Relaxed structures: Cu3Ga3Se2Te4

In Cu3Ga3Se2Te4, one Se atom in 4 (site 1 of 2) was replaced by P, S or Sb. All runs used one cell of 24 atoms, in which the atoms and the lattice relaxed.

Cu3Ga3Se2Te4 (Cc), relaxed in r2SCAN+D3(BJ):
{"group": "Cc", "cell": {"a": 20.242, "b": 8.29, "c": 7.141, "beta": 90.3}, "sites": [["Cu", "4a", 0.1651, 0.3595, 0.1931], ["Cu", "4a", 0.3195, 0.1232, 0.3511], ["Cu", "4a", 0.4999, 0.3863, 0.4988], ["Ga", "4a", 0.1592, 0.1178, 0.673], ["Ga", "4a", 0.3292, 0.3744, 0.8445], ["Ga", "4a", 0.4972, 0.1343, 0.0277], ["Se", "4a", 0.038, 0.1166, 0.6779], ["Se", "4a", 0.201, 0.1177, 0.3496], ["Te", "4a", 0.0396, 0.3642, 0.1812], ["Te", "4a", 0.2006, 0.3773, 0.8509], ["Te", "4a", 0.3675, 0.1194, 0.0241], ["Te", "4a", 0.3737, 0.3663, 0.504]]}

P substituting for Se (site 1 of 2) in Cu3Ga3Se2Te4 (Cc), 1 in 4, relaxed in r2SCAN:
24
Lattice="0.0062 -0.0011 -7.1596 0.0014 -8.2779 -0.0013 -10.1515 4.1406 -0.0224" pbc="T T T"
Cu -0.061 -7.341 -7.03
Ga -6.652 -5.172 -6.06
Te -4.049 -5.158 -6.083
Cu -6.492 -1.021 -6.108
Se -4.085 -0.957 -6.08
Cu -3.32 -2.961 -4.98
P -0.73 -7.371 -4.889
Te -0.778 -3.019 -4.846
Ga -3.057 0.97 -4.824
Ga -0.022 -5.4 -3.86
Te -7.504 -0.981 -3.77
Cu -0.036 -0.822 -3.639
Te -7.601 3.037 -3.616
Ga -6.663 -3.081 -2.488
Te -4.051 -3.12 -2.522
Cu -6.487 1.013 -2.539
Se -4.081 0.985 -2.524
Cu -3.335 -5.304 -1.375
Te -0.787 -5.279 -1.3
Se -0.766 -0.948 -1.29
Ga -3.237 -0.949 -1.234
Te -7.474 0.992 -0.191
Ga -10.129 1.117 -0.213
Te -7.616 -3.032 -0.045

P substituting for Se (site 1 of 2) in Cu3Ga3Se2Te4 (Cc), 1 in 4, relaxed in PBEsol:
24
Lattice="-0.0043 -0.0012 -7.1193 0.0014 -8.2119 -0.0013 -10.0823 4.1077 -0.037" pbc="T T T"
Cu -0.065 -7.287 -7.004
Te -4.015 -5.102 -6.063
Cu -6.456 -1.012 -6.085
Ga -6.614 -5.127 -6.036
Se -4.083 -0.96 -6.04
Cu -3.306 -2.931 -4.96
P -0.716 -7.337 -4.871
Te -0.787 -2.982 -4.804
Ga -3.041 0.963 -4.8
Ga -0.031 -5.362 -3.838
Te -7.455 -0.959 -3.768
Cu -0.037 -0.828 -3.6
Te -7.57 2.999 -3.6
Ga -6.62 -3.056 -2.485
Te -4.014 -3.11 -2.525
Cu -6.445 1.006 -2.538
Se -4.072 0.995 -2.51
Cu -3.316 -5.265 -1.376
Te -0.791 -5.251 -1.284
Se -0.749 -0.92 -1.291
Ga -3.22 -0.941 -1.23
Te -7.413 0.973 -0.21
Ga -10.06 1.111 -0.222
Te -7.58 -2.992 -0.05

P substituting for Se (site 1 of 2) in Cu3Ga3Se2Te4 (Cc), 1 in 4, relaxed in r2SCAN+D3(BJ):
24
Lattice="0.0094 -0.0012 -7.1191 -0.0011 -8.2256 -0.0014 -10.0896 4.1114 -0.0176" pbc="T T T"
Cu -0.059 -7.296 -6.996
Cu -6.449 -1.017 -6.071
Ga -6.612 -5.141 -6.019
Te -4.022 -5.125 -6.047
Se -4.059 -0.949 -6.044
Cu -3.302 -2.94 -4.952
P -0.723 -7.327 -4.863
Te -0.773 -2.998 -4.816
Ga -3.036 0.964 -4.793
Ga -0.02 -5.366 -3.837
Te -7.457 -0.975 -3.748
Cu -0.035 -0.821 -3.612
Te -7.558 3.016 -3.59
Ga -6.622 -3.063 -2.467
Te -4.023 -3.103 -2.507
Cu -6.445 1.005 -2.522
Se -4.056 0.976 -2.511
Cu -3.319 -5.275 -1.367
Te -0.783 -5.248 -1.293
Se -0.759 -0.941 -1.284
Ga -3.216 -0.944 -1.224
Te -7.428 0.983 -0.189
Ga -10.067 1.106 -0.205
Te -7.576 -3.013 -0.041

S substituting for Se (site 1 of 2) in Cu3Ga3Se2Te4 (Cc), 1 in 4, relaxed in r2SCAN:
24
Lattice="0.0318 0.002 -7.1576 0.0042 -8.3095 0.0023 -10.1347 4.1599 0.0121" pbc="T T T"
Cu -0.009 -7.372 -7.006
Te -4.014 -5.175 -6.08
Cu -6.431 -1.028 -6.081
Se -4.02 -0.966 -6.071
Ga -6.63 -5.204 -6.031
Cu -3.305 -2.983 -4.951
Te -0.76 -3.03 -4.879
S -0.776 -7.308 -4.833
Ga -3.14 0.986 -4.816
Ga -10.086 -1.168 -3.789
Te -7.448 -1.007 -3.748
Cu -0.029 -0.825 -3.642
Te -7.587 3.053 -3.608
Te -4.054 -3.136 -2.501
Cu -6.474 1.028 -2.525
Se -4.057 0.975 -2.516
Ga -6.67 -3.116 -2.448
Cu -3.328 -5.327 -1.379
Te -0.783 -5.31 -1.292
Se -0.753 -0.945 -1.278
Ga -3.211 -0.976 -1.237
Te -7.436 0.986 -0.169
Ga -10.076 1.121 -0.207
Te -7.583 -3.052 -0.003

S substituting for Se (site 1 of 2) in Cu3Ga3Se2Te4 (Cc), 1 in 4, relaxed in PBEsol:
24
Lattice="0.023 0.0028 -7.113 0.0037 -8.2501 0.0033 -10.066 4.1296 -0.0007" pbc="T T T"
Cu -0.022 -7.321 -6.958
Te -3.982 -5.121 -6.059
Cu -6.393 -1.021 -6.051
Ga -6.592 -5.163 -6
Se -4.017 -0.976 -6.03
Cu -3.286 -2.957 -4.929
S -0.763 -7.279 -4.812
Te -0.765 -2.993 -4.836
Ga -3.126 0.979 -4.792
Ga -10.019 -1.166 -3.78
Te -7.389 -0.987 -3.738
Cu -0.04 -0.815 -3.611
Te -7.558 3.018 -3.587
Te -4.018 -3.131 -2.503
Cu -6.433 1.024 -2.519
Se -4.051 0.985 -2.498
Ga -6.627 -3.097 -2.439
Cu -3.305 -5.294 -1.379
Te -0.784 -5.287 -1.273
Se -0.736 -0.914 -1.28
Ga -3.193 -0.97 -1.235
Te -7.373 0.966 -0.183
Ga -10.006 1.118 -0.22
Te -7.548 -3.016 -0.002

S substituting for Se (site 1 of 2) in Cu3Ga3Se2Te4 (Cc), 1 in 4, relaxed in r2SCAN+D3(BJ):
24
Lattice="0.0316 0.0019 -7.1139 0.0043 -8.259 0.0022 -10.0743 4.1348 0.0121" pbc="T T T"
Cu -0.01 -7.328 -6.963
Ga -6.591 -5.173 -5.992
Te -3.989 -5.141 -6.044
Cu -6.388 -1.022 -6.045
Se -3.995 -0.958 -6.034
Cu -3.288 -2.962 -4.922
S -0.77 -7.266 -4.803
Te -0.756 -3.009 -4.848
Ga -3.12 0.982 -4.787
Ga -10.025 -1.16 -3.768
Te -7.403 -0.998 -3.727
Cu -0.032 -0.821 -3.617
Te -7.546 3.033 -3.583
Te -4.029 -3.119 -2.487
Cu -6.433 1.022 -2.511
Se -4.033 0.968 -2.502
Ga -6.63 -3.096 -2.432
Cu -3.31 -5.297 -1.373
Te -0.778 -5.281 -1.284
Se -0.746 -0.936 -1.271
Ga -3.191 -0.971 -1.229
Te -7.391 0.977 -0.17
Ga -10.015 1.114 -0.208
Te -7.541 -3.032 0

Sb substituting for Se (site 1 of 2) in Cu3Ga3Se2Te4 (Cc), 1 in 4, relaxed in r2SCAN:
24
Lattice="0.0089 -0.01 -7.2497 -0.015 -8.3122 -0.0117 -10.2815 4.138 -0.0139" pbc="T T T"
Te -4.166 -5.197 -6.175
Cu -6.628 -1.045 -6.185
Se -4.21 -1.015 -6.182
Ga -6.778 -5.191 -6.15
Cu -3.401 -3.004 -5.056
Sb -0.698 -7.448 -5.017
Te -0.842 -3.023 -4.914
Ga -3.279 0.931 -4.871
Ga -10.198 -1.142 -3.811
Te -7.538 -0.956 -3.796
Te -7.636 3.035 -3.651
Cu -10.199 3.076 -3.572
Te -4.109 -3.139 -2.57
Ga -6.727 -3.091 -2.527
Cu -6.554 1.019 -2.501
Se -4.153 0.992 -2.506
Cu -3.4 -5.315 -1.384
Te -0.831 -5.241 -1.312
Se -0.811 -1.008 -1.316
Ga -3.317 -0.97 -1.248
Cu -10.268 -3.233 -0.181
Te -7.597 1.005 -0.17
Ga -10.246 1.112 -0.164
Te -7.705 -3.045 -0.098

Sb substituting for Se (site 1 of 2) in Cu3Ga3Se2Te4 (Cc), 1 in 4, relaxed in PBEsol:
24
Lattice="-0.0003 -0.0105 -7.2111 -0.0138 -8.2411 -0.0124 -10.2177 4.104 -0.0264" pbc="T T T"
Te -4.134 -5.138 -6.158
Cu -6.593 -1.037 -6.16
Ga -6.741 -5.144 -6.125
Se -4.21 -1.018 -6.141
Sb -0.685 -7.406 -5.001
Cu -3.388 -2.972 -5.037
Te -0.855 -2.985 -4.878
Ga -3.263 0.924 -4.847
Ga -10.142 -1.133 -3.802
Te -7.491 -0.932 -3.795
Te -7.606 2.994 -3.634
Cu -10.138 3.042 -3.549
Te -4.073 -3.125 -2.576
Ga -6.686 -3.064 -2.524
Cu -6.512 1.011 -2.497
Se -4.143 1.003 -2.491
Cu -3.383 -5.27 -1.383
Te -0.84 -5.207 -1.298
Se -0.795 -0.985 -1.316
Ga -3.299 -0.962 -1.242
Cu -10.197 -3.205 -0.205
Te -7.537 0.984 -0.188
Ga -10.178 1.105 -0.172
Te -7.67 -3.003 -0.103

Sb substituting for Se (site 1 of 2) in Cu3Ga3Se2Te4 (Cc), 1 in 4, relaxed in r2SCAN+D3(BJ):
24
Lattice="0.0073 -0.0106 -7.2061 -0.0146 -8.2611 -0.0124 -10.2217 4.1129 -0.0156" pbc="T T T"
Ga -6.741 -5.159 -6.113
Te -4.141 -5.165 -6.14
Cu -6.59 -1.038 -6.15
Se -4.189 -1.007 -6.145
Sb -0.693 -7.407 -4.987
Cu -3.385 -2.984 -5.027
Te -0.84 -3.006 -4.884
Ga -3.261 0.925 -4.842
Ga -10.139 -1.135 -3.792
Te -7.496 -0.946 -3.776
Te -7.593 3.015 -3.627
Cu -10.139 3.052 -3.548
Te -4.084 -3.12 -2.556
Ga -6.688 -3.071 -2.514
Cu -6.512 1.013 -2.486
Se -4.128 0.986 -2.493
Cu -3.382 -5.283 -1.378
Te -0.828 -5.21 -1.305
Se -0.807 -1.002 -1.309
Ga -3.297 -0.965 -1.24
Cu -10.207 -3.215 -0.186
Te -7.553 0.999 -0.171
Ga -10.187 1.105 -0.166
Te -7.662 -3.023 -0.098
